MnRhZn2 (P4/mmm)

This crystal was derived from MnCoZn2 (P4/mmm) by replacing Co by Rh.

How was it computed?
VASP relaxed the cell in PBEsol, with PBE PAW potentials (Mn_pv, Zn, Rh_pv), a 500 eV cutoff, Gaussian smearing of 0.1 eV. That geometry also served for the hybrid HSE06 (our DFT code).

Computing times, on virtual CPUs of a shared AMD EPYC server
Method | k-points | One run
PBEsol (VASP) | 10×10×10 | not given
r2SCAN-L (VASP) | 10×10×10 | not given
r2SCAN (our DFT code) | 10×10×10 | 95 s on 1 CPU
HSE06 (our DFT code) | 10×10×10 | 43 s on 8 CPUs
HSEsol (our DFT code) | 10×10×10 | 41 s on 8 CPUs
RPA@PBEsol (VASP) | n/a | not given
PBEsol+DMFT (w2dynamics) | 10×10×10 | not given
One run is the wall time to compute the 4-atom cell from scratch, at fixed geometry with those k-points, plus any analysis of its bands, orbitals and charges, which differs between methods. The RPA's time for a cell covers about twenty starts of its program, on the primitive cell and several k-meshes, which count as one run. DMFT's k-points and times are for primitive cells, which can have fewer atoms, and one run covers its bands and all the iterations of its loop.

The formation energy's elemental references include antiferromagnetic fcc Mn. The anisotropy is the energy with the spins across an axis, as a mean over such directions, less that with them along it. Here that axis is the crystal's main axis of symmetry. It is the spin-orbit part alone, with no dipolar or shape energy, for a perfectly ordered crystal at 0 K, from the magnetic force theorem on a finer k-mesh than the one listed (in the first method, 17×17×17). In tests on 17 metals, PBEsol gave the measured sign for 16, but came within a factor of two for only 10. HSE06 tends to make a metal's bands too wide and its moments too large, so a GGA is often nearer to measurement. Bulk MnRhZn2 (MnRhZn2) was computed with parallel spins. At its relaxed geometry under PBEsol, one antiparallel start ends about 115 meV per magnetic atom higher, and no other order was tried.

Where are the atoms?
data_MnRhZn2
_symmetry_space_group_name_H-M 'P4/mmm'
_symmetry_Int_Tables_number 123
_cell_length_a 3.792
_cell_length_b 3.792
_cell_length_c 3.709
_cell_angle_alpha 90
_cell_angle_beta 90
_cell_angle_gamma 90
loop_
_atom_site_label
_atom_site_fract_x
_atom_site_fract_y
_atom_site_fract_z
Mn1 0 0 0
Rh1 0.5 0.5 0
Zn1 0 0.5 0.5

What does the calculation predict?
Property | Method and value
Formation energy (eV/atom) | PBEsol gives −0.175
Spin moment per atom (μB) | PBEsol gives 0.99, HSE06 gives 1.10
Volume per atom (Å³) | PBEsol gives 13.34
Magnetocrystalline anisotropy (positive for an easy axis), in meV/atom | PBEsol gives 0.040

It has no band gap in PBEsol, and the states at the Fermi level are mainly Mn d and Rh d. It has none in HSE06 or HSEsol either. r2SCAN in our DFT code disagrees on the formation energy, giving −0.358 eV/atom. Dynamical mean-field theory (PBEsol+DMFT in w2dynamics; U = 6 eV and J = 0.76 eV on Mn d; U = 4.5 eV and J = 0.67 eV on Rh d) describes the paramagnet at 600 K. Such results depend on U and J. The paramagnet is a metal whose carriers scatter strongly off the large moments of Mn, so no mass enhancement is given. It has unscreened d moments of up to 3.5 μB.

What is known of its stability?
At 0 K, PBEsol in our DFT code finds no imaginary vibration at the zone centre. The RPA's numerical error is about 5 meV per atom in a crystal with a clear gap and 15 in one without (40 in a magnetic metal), or at times three times that, so it doesn't resolve smaller differences. Its formation energies count from magnetic elements whose own energies can be 0.1 to 0.2 eV per atom off. In RPA@PBEsol (VASP), at the PBEsol geometry and so with some strain energy, this crystal's formation energy from the elements is −0.290 eV/atom.